Relaxed structures: MnS

In MnS, one S atom in 14 was replaced by O, Cl or Se. All runs used one cell of 28 atoms, in which the atoms and the lattice relaxed.

O substituting for S in MnS (R-3m), 1 in 14, spin-polarized, relaxed in PBEsol (VASP):
{"group": "R3", "cell": {"a": 9.377, "c": 17.108}, "sites": [["Mn", "3a", 0, 0, 0.3538], ["Mn", "3a", 0, 0, 0.8604], ["Mn", "9b", 0.0398, 0.216, 0.0347], ["Mn", "9b", 0.0572, 0.2452, 0.5275], ["Mn", "9b", 0.1454, 0.7239, 0.3535], ["Mn", "9b", 0.1572, 0.7065, 0.8462], ["O", "3a", 0, 0, 0.1072], ["S", "3a", 0, 0, 0.6071], ["S", "9b", 0.0426, 0.2341, 0.2705], ["S", "9b", 0.0489, 0.2378, 0.7734], ["S", "9b", 0.1419, 0.7093, 0.6105], ["S", "9b", 0.1444, 0.7155, 0.1075]]}

Cl substituting for S in MnS (R-3m), 1 in 14, spin-polarized, relaxed in PBEsol (VASP):
{"group": "R3", "cell": {"a": 9.423, "c": 17.378}, "sites": [["Cl", "3a", 0, 0, 0.1071], ["Mn", "3a", 0, 0, 0.367], ["Mn", "3a", 0, 0, 0.8473], ["Mn", "9b", 0.044, 0.2358, 0.5245], ["Mn", "9b", 0.0581, 0.2613, 0.0164], ["Mn", "9b", 0.1302, 0.7248, 0.8645], ["Mn", "9b", 0.1416, 0.7108, 0.3565], ["S", "3a", 0, 0, 0.6072], ["S", "9b", 0.0488, 0.2441, 0.7728], ["S", "9b", 0.0523, 0.2326, 0.2714], ["S", "9b", 0.1381, 0.7155, 0.1082], ["S", "9b", 0.1529, 0.7189, 0.6095]]}

Se substituting for S in MnS (R-3m), 1 in 14, spin-polarized, relaxed in PBEsol (VASP):
{"group": "R3", "cell": {"a": 9.484, "c": 17.369}, "sites": [["Mn", "3a", 0, 0, 0.3594], ["Mn", "3a", 0, 0, 0.8549], ["Mn", "9b", 0.0447, 0.2357, 0.5229], ["Mn", "9b", 0.0521, 0.2471, 0.0195], ["Mn", "9b", 0.1384, 0.7187, 0.8614], ["Mn", "9b", 0.1424, 0.7114, 0.3581], ["S", "3a", 0, 0, 0.6071], ["S", "9b", 0.0469, 0.2387, 0.7739], ["S", "9b", 0.0513, 0.2385, 0.274], ["S", "9b", 0.1416, 0.7136, 0.1071], ["S", "9b", 0.1461, 0.7179, 0.607], ["Se", "3a", 0, 0, 0.1071]]}
